Relaxed structures: TiO2

A uniaxial stress strained TiO2 along [001]. Positive strain is tensile. The atoms and the rest of the lattice relaxed, so that the only stress is the imposed one.

TiO2 (Pbca), -1% uniaxial strain along [001], relaxed in PBE (VASP):
{"group": "Pbca", "cell": {"a": 5.191, "b": 9.298, "c": 5.451}, "sites": [["O", "8c", 0.0359, 0.7295, 0.892], ["O", "8c", 0.1824, 0.5104, 0.6494], ["Ti", "8c", 0.1386, 0.1289, 0.9063]]}

TiO2 (Pbca), -2% uniaxial strain along [001], relaxed in PBE (VASP):
{"group": "Pbca", "cell": {"a": 5.205, "b": 9.334, "c": 5.396}, "sites": [["O", "8c", 0.0359, 0.7291, 0.8926], ["O", "8c", 0.1812, 0.5104, 0.6507], ["Ti", "8c", 0.1389, 0.1289, 0.9058]]}

TiO2 (Pbca), -3% uniaxial strain along [001], relaxed in PBE (VASP):
{"group": "Pbca", "cell": {"a": 5.22, "b": 9.371, "c": 5.341}, "sites": [["O", "8c", 0.0359, 0.7286, 0.8934], ["O", "8c", 0.1798, 0.5103, 0.6522], ["Ti", "8c", 0.1392, 0.1289, 0.905]]}

TiO2 (Pbca), -3% uniaxial strain along [001], other dimensions held, relaxed in PBE (VASP):
{"group": "Pbca", "cell": {"a": 5.178, "b": 9.264, "c": 5.341}, "sites": [["O", "8c", 0.0361, 0.7294, 0.8921], ["O", "8c", 0.1817, 0.5095, 0.6525], ["Ti", "8c", 0.1393, 0.129, 0.9038]]}
